Relaxed structures: VWPt2

In VWPt2, a fraction x of the V atoms was replaced by Cr. Every composition used one cell of 12 atoms with 3 of these sites, and the atoms and the lattice relaxed.

VWPt2 (C2/m), relaxed in PBEsol:
{"group": "C2/m", "cell": {"a": 5.358, "b": 8.039, "c": 2.686, "beta": 90.07}, "sites": [["Pt", "4f", 0.25, 0.25, 0.5], ["V", "2a", 0, 0, 0], ["W", "2b", 0, 0.5, 0]]}

V2CrW3Pt6 (C2/m), spin-polarized, not the ground state, relaxed in r2SCAN (doubtful):
{"group": "C2/m", "cell": {"a": 7.674, "b": 8.021, "c": 6.062, "beta": 108.24}, "sites": [["Cr", "2a", 0, 0, 0], ["Pt", "4e", 0.25, 0.25, 0], ["Pt", "8j", 0.0834, 0.2499, 0.3344], ["V", "4i", 0.1585, 0.5, 0.6563], ["W", "2b", 0, 0.5, 0], ["W", "4i", 0.1691, 0, 0.664]]}

V2CrW3Pt6 (C2/m), spin-polarized, not the ground state, relaxed in HSE06 (doubtful):
{"group": "C2/m", "cell": {"a": 7.665, "b": 8.013, "c": 6.063, "beta": 108.48}, "sites": [["Cr", "2a", 0, 0, 0], ["Pt", "4e", 0.25, 0.25, 0], ["Pt", "8j", 0.0834, 0.2497, 0.3344], ["V", "4i", 0.1562, 0.5, 0.6547], ["W", "2b", 0, 0.5, 0], ["W", "4i", 0.1705, 0, 0.6633]]}

V2CrW3Pt6 (C2/m), spin-polarized, not the ground state, relaxed in HISS (doubtful):
{"group": "C2/m", "cell": {"a": 7.712, "b": 7.976, "c": 6.099, "beta": 108.16}, "sites": [["Cr", "2a", 0, 0, 0], ["Pt", "4e", 0.25, 0.25, 0], ["Pt", "8j", 0.0835, 0.2513, 0.3343], ["V", "4i", 0.1674, 0.5, 0.6662], ["W", "2b", 0, 0.5, 0], ["W", "4i", 0.1681, 0, 0.6649]]}

CrWPt2 (C2/m), spin-polarized, relaxed in PBEsol:
{"group": "C2/m", "cell": {"a": 5.35, "b": 7.919, "c": 2.702, "beta": 90.05}, "sites": [["Cr", "2a", 0, 0, 0], ["Pt", "4f", 0.25, 0.25, 0.5], ["W", "2b", 0, 0.5, 0]]}

CrWPt2 (C2/m), spin-polarized, relaxed in r2SCAN (doubtful):
{"group": "C2/m", "cell": {"a": 5.457, "b": 7.895, "c": 2.768, "beta": 90.04}, "sites": [["Cr", "2a", 0, 0, 0], ["Pt", "4f", 0.25, 0.25, 0.5], ["W", "2b", 0, 0.5, 0]]}

CrWPt2 (C2/m), spin-polarized, relaxed in HSE06 (doubtful):
{"group": "C2/m", "cell": {"a": 5.5, "b": 7.916, "c": 2.764, "beta": 90.08}, "sites": [["Cr", "2a", 0, 0, 0], ["Pt", "4f", 0.25, 0.25, 0.5], ["W", "2b", 0, 0.5, 0]]}

CrWPt2 (C2/m), spin-polarized, relaxed in HISS (doubtful):
{"group": "C2/m", "cell": {"a": 5.518, "b": 7.911, "c": 2.753, "beta": 90.03}, "sites": [["Cr", "2a", 0, 0, 0], ["Pt", "4f", 0.25, 0.25, 0.5], ["W", "2b", 0, 0.5, 0]]}
